Relaxed structures: Hf2CSi

In Hf2CSi, every Hf atom was replaced by Ti, Zr or Nb. Each began in the structure of Hf2CSi, and the atoms and the lattice relaxed within its symmetry.

Hf2CSi (Pmmn), unstable to distortion according to a learned potential, relaxed in PBE (VASP):
{"group": "Pmmn", "origin": 2, "cell": {"a": 3.248, "b": 5.116, "c": 7.598}, "sites": [["C", "2b", 0.25, 0.75, 0.6113], ["Hf", "2a", 0.25, 0.25, 0.1817], ["Hf", "2a", 0.25, 0.25, 0.5955], ["Si", "2b", 0.25, 0.75, 0.1151]]}

Ti2CSi (Pmmn), unstable to distortion according to a learned potential, relaxed in PBE (VASP):
{"group": "Pmmn", "origin": 2, "cell": {"a": 2.996, "b": 4.823, "c": 7.37}, "sites": [["C", "2b", 0.25, 0.75, 0.6031], ["Si", "2b", 0.25, 0.75, 0.1034], ["Ti", "2a", 0.25, 0.25, 0.2037], ["Ti", "2a", 0.25, 0.25, 0.5964]]}

Nb2CSi (Pmmn), unstable to distortion according to a learned potential, relaxed in PBE (VASP):
{"group": "Pmmn", "origin": 2, "cell": {"a": 3.125, "b": 4.78, "c": 7.648}, "sites": [["C", "2b", 0.25, 0.75, 0.5945], ["Nb", "2a", 0.25, 0.25, 0.2174], ["Nb", "2a", 0.25, 0.25, 0.6019], ["Si", "2b", 0.25, 0.75, 0.0869]]}

Nb2CSi (Pmmn), held on the lattice of Hf2CSi, relaxed in PBE (VASP):
{"group": "Pmmn", "origin": 2, "cell": {"a": 3.248, "b": 5.116, "c": 7.599}, "sites": [["C", "2b", 0.25, 0.75, 0.5971], ["Nb", "2a", 0.25, 0.25, 0.2163], ["Nb", "2a", 0.25, 0.25, 0.5989], ["Si", "2b", 0.25, 0.75, 0.097]]}
